Computed properties of In2GeTe (I-42d)

The starting structure is a calculated one from the Alexandria database (agm002833611).

How was it computed?
Structure relaxed by HSE06 in our DFT code. Relaxed separately: r2SCAN (our DFT code) and r2SCAN+D3(BJ)-ATM+SOC (our DFT code).

Computing times, on virtual CPUs of a shared AMD EPYC server
Method | k-points | One run
HSE06 (our DFT code) | 6×6×6 | 64 s on 8 CPUs
HSE06 (VASP) | 3×3×3 | not given
r2SCAN (our DFT code) | 6×6×6 | 82 s on 1 CPU
r2SCAN+D3(BJ)-ATM+SOC (our DFT code) | 6×6×6 | 2.3 min on 2 CPUs
HISS (our DFT code) | 3×3×3 | 98 s on 1 CPU
One run is the wall time to compute the 8-atom cell from scratch, at fixed geometry with those k-points, plus any analysis of its bands, orbitals and charges, which differs between methods. Semilocal runs correct the energies, forces and stresses of HSE06 (VASP) and HISS (our DFT code) for a coarse k-mesh, and a single run's time leaves them out.

What does the calculation predict?
Band gap (eV): HSE06 gives 0.38, r2SCAN gives 0.17, r2SCAN+D3(BJ)-ATM+SOC gives 0.08
Formation energy (eV/atom): HSE06 gives −0.221, r2SCAN gives −0.248, r2SCAN+D3(BJ)-ATM+SOC gives −0.224
Volume per atom (Å³): HSE06 gives 32.81, r2SCAN gives 32.75, r2SCAN+D3(BJ)-ATM+SOC gives 32.32

In HSE06 the gap is direct; the valence edge is mainly Te p and Ge p; the conduction edge is mainly In s and Ge s. The hybrid HISS in our DFT code disagrees on the band gap, giving 0.66 eV. The machine-learned potential PET-OMat-S+D3(BJ) disagrees on the formation energy, giving −0.098 eV/atom. r2SCAN-L in the program VASP has no result, as it failed a test of convergence.

What is known of its stability?
At 0 K, PBEsol in our DFT code finds no imaginary vibration at the zone centre.

Where are the atoms?
The crystal is tetragonal (I-42d). Its primitive cell in POSCAR format:
In2GeTe
1.0
-3.1984 3.1984 6.4136
3.1984 -3.1984 6.4136
3.1984 3.1984 -6.4136
Ge In Te
2 4 2
Direct
0.75 0.25 0.5
0 0 0
0.6681 0.625 0.5431
0.375 0.9181 0.0431
0.0819 0.125 0.4569
0.875 0.3319 0.9569
0.25 0.75 0.5
0.5 0.5 0

In has 2 Ge at 2.62 and 2 Te at 2.94 Å.